Relaxed structures: Ag5Cu2

Films of Ag5Cu2 with (11-20) faces were cut to different thicknesses. Each has the bulk's composition, and bare surfaces. Indices refer to the conventional cell of the ordered crystal (R-3m). On the cubic axes of the simpler crystal in which Cu and Ag aren't told apart, (11-20) is of the type {110}. The in-plane lattice was held at the bulk's, and all atoms relaxed.

Ag5Cu2 (R-3m), relaxed in PBEsol:
{"group": "R-3m", "cell": {"a": 2.81, "c": 46.883}, "sites": [["Ag", "3a", 0, 0, 0], ["Ag", "6c", 0, 0, 0.2825], ["Ag", "6c", 0, 0, 0.435], ["Cu", "6c", 0, 0, 0.1469]]}

The (11-20) surface of Ag5Cu2 (R-3m), 4.2 Å film, relaxed in r2SCAN:
21
Lattice="15.8632 -0.0024 0 -0.5077 4.8929 0 0 0 15.8096" pbc="T T F"
Ag 11.021 0.42 6.492
Ag 2.279 1.005 6.483
Ag -0.254 2.446 6.485
Ag 13.077 3.886 6.483
Ag 4.335 4.47 6.492
Cu 8.698 1.763 6.743
Cu 6.657 3.127 6.743
Ag 0 0 7.905
Cu 6.862 0.629 7.905
Ag 13.324 1.434 7.905
Ag 4.547 2.012 7.905
Ag 10.809 2.879 7.905
Ag 2.032 3.456 7.905
Cu 8.493 4.261 7.905
Cu 8.698 1.763 9.066
Cu 6.657 3.127 9.066
Ag 11.021 0.42 9.318
Ag 2.279 1.005 9.326
Ag -0.254 2.446 9.325
Ag 13.077 3.886 9.326
Ag 4.335 4.47 9.318

The (11-20) surface of Ag5Cu2 (R-3m), 4.2 Å film, relaxed in PBEsol:
21
Lattice="15.7111 -0.0009 0 -0.5024 4.8414 0 0 0 15.8096" pbc="T T F"
Ag 10.934 0.413 6.51
Ag 2.248 0.996 6.5
Ag -0.251 2.421 6.501
Ag 12.96 3.844 6.5
Ag 4.274 4.428 6.51
Cu 8.629 1.747 6.743
Cu 6.58 3.093 6.743
Ag 0 0 7.905
Cu 6.787 0.63 7.905
Ag 13.205 1.418 7.905
Ag 4.487 1.997 7.905
Ag 10.722 2.844 7.905
Ag 2.003 3.422 7.905
Cu 8.421 4.211 7.905
Cu 8.629 1.747 9.067
Cu 6.58 3.093 9.067
Ag 10.934 0.413 9.3
Ag 2.248 0.996 9.31
Ag -0.251 2.421 9.308
Ag 12.96 3.844 9.31
Ag 4.274 4.428 9.3

The (11-20) surface of Ag5Cu2 (R-3m), 5.6 Å film, relaxed in r2SCAN:
28
Lattice="15.8632 -0.0024 0 -0.5077 4.8929 0 0 0 17.2144" pbc="T T F"
Ag 11.028 0.49 6.518
Ag 2.262 0.954 6.475
Ag -0.254 2.446 6.472
Ag 13.093 3.936 6.475
Ag 4.327 4.4 6.518
Cu 8.722 1.803 6.935
Cu 6.634 3.087 6.935
Ag 0 0 7.818
Ag 13.347 1.482 7.804
Ag 4.507 1.935 7.822
Ag 10.849 2.955 7.822
Ag 2.008 3.408 7.804
Cu 6.853 0.61 7.864
Cu 8.503 4.28 7.864
Ag 11.102 0.509 9.392
Ag 2.262 0.962 9.41
Cu 8.757 1.834 9.35
Ag -0.254 2.446 9.396
Cu 6.599 3.057 9.35
Ag 13.093 3.929 9.41
Ag 4.253 4.382 9.392
Cu 6.888 0.641 10.28
Cu 8.468 4.25 10.28
Ag 0 0 10.742
Ag 13.347 1.49 10.739
Ag 4.581 1.954 10.696
Ag 10.774 2.937 10.696
Ag 2.009 3.401 10.739

The (11-20) surface of Ag5Cu2 (R-3m), 5.6 Å film, relaxed in PBEsol:
28
Lattice="15.7111 -0.0009 0 -0.5024 4.8414 0 0 0 17.2144" pbc="T T F"
Ag 10.94 0.468 6.54
Ag 2.236 0.957 6.502
Ag -0.251 2.421 6.498
Ag 12.973 3.884 6.502
Ag 4.268 4.373 6.54
Cu 8.646 1.777 6.924
Cu 6.563 3.063 6.924
Ag 0 0 7.834
Ag 13.226 1.458 7.823
Ag 4.455 1.935 7.839
Ag 10.753 2.905 7.839
Ag 1.983 3.383 7.823
Cu 6.779 0.613 7.877
Cu 8.43 4.228 7.877
Cu 8.681 1.807 9.337
Cu 6.527 3.033 9.337
Ag 11.005 0.485 9.375
Ag 2.234 0.962 9.391
Ag -0.251 2.421 9.381
Ag 12.974 3.879 9.391
Ag 4.204 4.356 9.375
Cu 6.814 0.643 10.29
Cu 8.395 4.198 10.29
Ag 0 0 10.716
Ag 13.224 1.463 10.712
Ag 4.52 1.952 10.675
Ag 10.689 2.889 10.675
Ag 1.985 3.377 10.712

The (11-20) surface of Ag5Cu2 (R-3m), 7.0 Å film, relaxed in r2SCAN:
35
Lattice="15.8632 -0.0024 0 -0.5077 4.8929 0 0 0 18.6192" pbc="T T F"
Ag 2.28 0.973 6.43
Ag -0.254 2.446 6.423
Ag 13.075 3.917 6.43
Ag 10.98 0.439 6.493
Ag 4.375 4.452 6.493
Cu 8.69 1.758 6.931
Cu 6.666 3.132 6.931
Ag 0 0 7.798
Ag 13.338 1.465 7.796
Ag 4.526 1.975 7.837
Ag 10.829 2.916 7.837
Ag 2.018 3.426 7.796
Cu 6.856 0.625 8.024
Cu 8.5 4.265 8.024
Ag 11.094 0.482 9.31
Ag 2.246 0.974 9.31
Cu 8.732 1.805 9.31
Ag -0.254 2.446 9.31
Cu 6.623 3.085 9.31
Ag 13.109 3.916 9.31
Ag 4.261 4.409 9.31
Cu 6.856 0.625 10.595
Cu 8.5 4.265 10.595
Ag 0 0 10.821
Ag 13.338 1.465 10.823
Ag 4.526 1.975 10.782
Ag 10.829 2.916 10.782
Ag 2.018 3.426 10.823
Cu 8.69 1.758 11.688
Cu 6.666 3.132 11.688
Ag 10.98 0.439 12.126
Ag 4.375 4.452 12.126
Ag 2.28 0.973 12.189
Ag -0.254 2.446 12.196
Ag 13.075 3.917 12.189

The (11-20) surface of Ag5Cu2 (R-3m), 7.0 Å film, relaxed in PBEsol:
35
Lattice="15.7111 -0.0009 0 -0.5024 4.8414 0 0 0 18.6192" pbc="T T F"
Ag 10.895 0.422 6.52
Ag 2.253 0.974 6.464
Ag -0.251 2.421 6.461
Ag 12.956 3.867 6.464
Ag 4.314 4.418 6.52
Cu 8.616 1.737 6.929
Cu 6.592 3.104 6.929
Ag 0 0 7.824
Ag 13.216 1.441 7.82
Ag 1.993 3.399 7.82
Ag 4.472 1.969 7.856
Ag 10.736 2.872 7.856
Cu 6.782 0.627 8.029
Cu 8.426 4.213 8.029
Ag 10.997 0.462 9.31
Ag 2.223 0.974 9.31
Cu 8.659 1.784 9.31
Ag -0.251 2.421 9.31
Cu 6.549 3.056 9.31
Ag 12.986 3.866 9.31
Ag 4.212 4.378 9.31
Cu 6.782 0.627 10.59
Cu 8.426 4.213 10.59
Ag 0 0 10.796
Ag 13.216 1.441 10.799
Ag 4.472 1.969 10.763
Ag 10.736 2.872 10.763
Ag 1.993 3.399 10.799
Cu 8.616 1.737 11.69
Cu 6.592 3.104 11.69
Ag 10.895 0.422 12.099
Ag 4.314 4.418 12.099
Ag 2.253 0.974 12.155
Ag -0.251 2.421 12.158
Ag 12.956 3.867 12.155
